Relaxed structures: RbTlS2O8

In RbTlS2O8, one S atom in 8 was replaced by V, Se or Te. All runs used one cell of 48 atoms, in which the atoms and the lattice relaxed.

RbTlS2O8 (R32), relaxed in r2SCAN (our DFT code):
{"group": "R32", "cell": {"a": 4.907, "c": 25.879}, "sites": [["O", "6c", 0, 0, 0.2975], ["O", "18f", 0.0061, 0.7166, 0.2218], ["Rb", "3a", 0, 0, 0], ["S", "6c", 0, 0, 0.2414], ["Tl", "3b", 0, 0, 0.5]]}

RbTlS2O8 (R32), relaxed in PBEsol (our DFT code):
{"group": "R32", "cell": {"a": 4.911, "c": 26.135}, "sites": [["O", "6c", 0, 0, 0.2967], ["O", "18f", 0.0058, 0.7148, 0.2215], ["Rb", "3a", 0, 0, 0], ["S", "6c", 0, 0, 0.2407], ["Tl", "3b", 0, 0, 0.5]]}

RbTlS2O8 (R32), relaxed in vdW-DF3-opt2 (Quantum ESPRESSO):
{"group": "R32", "cell": {"a": 4.913, "c": 25.209}, "sites": [["O", "6c", 0, 0, 0.3019], ["O", "18f", 0.0023, 0.7121, 0.7762], ["Rb", "3a", 0, 0, 0], ["S", "6c", 0, 0, 0.2439], ["Tl", "3b", 0, 0, 0.5]]}

V substituting for S in RbTlS2O8 (R32), 1 in 8, spin-polarized, relaxed in r2SCAN (our DFT code):
{"group": "R3", "cell": {"a": 9.937, "c": 25.545}, "sites": [["O", "3a", 0, 0, 0.3002], ["O", "3a", 0, 0, 0.6933], ["O", "9b", 0.0007, 0.6505, 0.776], ["O", "9b", 0.0034, 0.5057, 0.2985], ["O", "9b", 0.005, 0.5042, 0.7011], ["O", "9b", 0.0096, 0.1694, 0.779], ["O", "9b", 0.0231, 0.6848, 0.5554], ["O", "9b", 0.0319, 0.1907, 0.5543], ["O", "9b", 0.0363, 0.1922, 0.1138], ["O", "9b", 0.1458, 0.0085, 0.2239], ["O", "9b", 0.166, 0.4729, 0.5565], ["O", "9b", 0.1768, 0.4763, 0.1103], ["Rb", "3a", 0, 0, 0.9995], ["Rb", "9b", 0.0025, 0.4968, 0.0006], ["S", "3a", 0, 0, 0.2435], ["S", "9b", 0.0001, 0.5045, 0.2416], ["S", "9b", 0.0013, 0.5079, 0.758], ["Tl", "3a", 0, 0, 0.4989], ["Tl", "9b", 0.1663, 0.3389, 0.8331], ["V", "3a", 0, 0, 0.7584]]}

V substituting for S in RbTlS2O8 (R32), 1 in 8, spin-polarized, relaxed in PBEsol (our DFT code):
{"group": "R3", "cell": {"a": 9.939, "c": 25.862}, "sites": [["O", "3a", 0, 0, 0.2987], ["O", "3a", 0, 0, 0.6948], ["O", "9b", 0.0003, 0.6506, 0.7766], ["O", "9b", 0.0025, 0.5068, 0.2974], ["O", "9b", 0.0039, 0.5032, 0.7023], ["O", "9b", 0.0104, 0.1701, 0.7792], ["O", "9b", 0.0217, 0.6839, 0.5546], ["O", "9b", 0.0312, 0.1897, 0.5543], ["O", "9b", 0.0352, 0.1911, 0.1141], ["O", "9b", 0.1469, 0.0089, 0.2231], ["O", "9b", 0.1664, 0.4736, 0.5559], ["O", "9b", 0.1758, 0.4769, 0.1111], ["Rb", "3a", 0, 0, 0.9998], ["Rb", "9b", 0.0003, 0.4952, 0.001], ["S", "3a", 0, 0, 0.2423], ["S", "9b", 0.0011, 0.5073, 0.7589], ["S", "9b", 0.1617, 0.8283, 0.5741], ["Tl", "3a", 0, 0, 0.4992], ["Tl", "9b", 0.1656, 0.3378, 0.8329], ["V", "3a", 0, 0, 0.759]]}

Se substituting for S in RbTlS2O8 (R32), 1 in 8, relaxed in r2SCAN (our DFT code):
{"group": "R3", "cell": {"a": 9.853, "c": 25.962}, "sites": [["O", "3a", 0, 0, 0.2979], ["O", "3a", 0, 0, 0.6938], ["O", "9b", 0.0063, 0.6519, 0.7761], ["O", "9b", 0.0254, 0.1891, 0.5573], ["O", "9b", 0.026, 0.6902, 0.5534], ["O", "9b", 0.0286, 0.1913, 0.1133], ["O", "9b", 0.1453, 0.0052, 0.2227], ["O", "9b", 0.1597, 0.0022, 0.7776], ["O", "9b", 0.1625, 0.4746, 0.5549], ["O", "9b", 0.1648, 0.3362, 0.0369], ["O", "9b", 0.1651, 0.8252, 0.6306], ["O", "9b", 0.1757, 0.4766, 0.1142], ["Rb", "3a", 0, 0, 0.0023], ["Rb", "9b", 0.0035, 0.5004, 0.9976], ["S", "3a", 0, 0, 0.242], ["S", "9b", 0.1633, 0.8299, 0.0928], ["S", "9b", 0.1669, 0.8314, 0.5747], ["Se", "3a", 0, 0, 0.756], ["Tl", "3a", 0, 0, 0.5027], ["Tl", "9b", 0.167, 0.3361, 0.8331]]}

Se substituting for S in RbTlS2O8 (R32), 1 in 8, relaxed in PBEsol (our DFT code):
{"group": "R3", "cell": {"a": 9.859, "c": 26.24}, "sites": [["O", "3a", 0, 0, 0.3051], ["O", "3a", 0, 0, 0.703], ["O", "9b", 0.002, 0.498, 0.2955], ["O", "9b", 0.0025, 0.6443, 0.7802], ["O", "9b", 0.0033, 0.1615, 0.2219], ["O", "9b", 0.0052, 0.1462, 0.7776], ["O", "9b", 0.006, 0.5076, 0.7037], ["O", "9b", 0.0203, 0.6807, 0.5567], ["O", "9b", 0.0206, 0.1911, 0.1121], ["O", "9b", 0.0314, 0.1892, 0.5523], ["O", "9b", 0.1697, 0.4782, 0.11], ["O", "9b", 0.1706, 0.4763, 0.5529], ["Rb", "3a", 0, 0, 0.9981], ["Rb", "9b", 0.1667, 0.3369, 0.3358], ["S", "3a", 0, 0, 0.7587], ["S", "9b", 0.0021, 0.502, 0.7593], ["S", "9b", 0.1634, 0.8298, 0.5732], ["Se", "3a", 0, 0, 0.2431], ["Tl", "3a", 0, 0, 0.4976], ["Tl", "9b", 0.0025, 0.5002, 0.5002]]}

Te substituting for S in RbTlS2O8 (R32), 1 in 8, relaxed in r2SCAN (our DFT code):
{"group": "R3", "cell": {"a": 9.887, "c": 26.599}, "sites": [["O", "3a", 0, 0, 0.3155], ["O", "3a", 0, 0, 0.7099], ["O", "9b", 0.0058, 0.1764, 0.2244], ["O", "9b", 0.0071, 0.6461, 0.7855], ["O", "9b", 0.0192, 0.6716, 0.5602], ["O", "9b", 0.0202, 0.1947, 0.115], ["O", "9b", 0.0441, 0.5484, 0.7058], ["O", "9b", 0.0521, 0.2064, 0.5345], ["O", "9b", 0.0535, 0.516, 0.2885], ["O", "9b", 0.1446, 0.0048, 0.7835], ["O", "9b", 0.1743, 0.4755, 0.5586], ["O", "9b", 0.1806, 0.4752, 0.0989], ["Rb", "3a", 0, 0, 0.9857], ["Rb", "9b", 0.1694, 0.3412, 0.3427], ["S", "3a", 0, 0, 0.7645], ["S", "9b", 0.0091, 0.5111, 0.2364], ["S", "9b", 0.0147, 0.5164, 0.7592], ["Te", "3a", 0, 0, 0.248], ["Tl", "3a", 0, 0, 0.4862], ["Tl", "9b", 0.0073, 0.4958, 0.5036]]}

Te substituting for S in RbTlS2O8 (R32), 1 in 8, relaxed in PBEsol (our DFT code):
{"group": "R3", "cell": {"a": 9.914, "c": 26.676}, "sites": [["O", "3a", 0, 0, 0.2884], ["O", "3a", 0, 0, 0.6848], ["O", "9b", 0.0031, 0.6872, 0.1055], ["O", "9b", 0.007, 0.1461, 0.2148], ["O", "9b", 0.0291, 0.6878, 0.5457], ["O", "9b", 0.03, 0.1925, 0.1059], ["O", "9b", 0.0415, 0.1913, 0.5697], ["O", "9b", 0.1562, 0.472, 0.5523], ["O", "9b", 0.1583, 0.7753, 0.6271], ["O", "9b", 0.1646, 0.4871, 0.4426], ["O", "9b", 0.1782, 0.4549, 0.1357], ["O", "9b", 0.1887, 0.4001, 0.0463], ["Rb", "3a", 0, 0, 0.0142], ["Rb", "9b", 0.0101, 0.5058, 0.991], ["S", "3a", 0, 0, 0.2337], ["S", "9b", 0.1642, 0.8143, 0.574], ["S", "9b", 0.1658, 0.8213, 0.0975], ["Te", "3a", 0, 0, 0.7524], ["Tl", "3a", 0, 0, 0.5151], ["Tl", "9b", 0.1605, 0.3399, 0.8289]]}
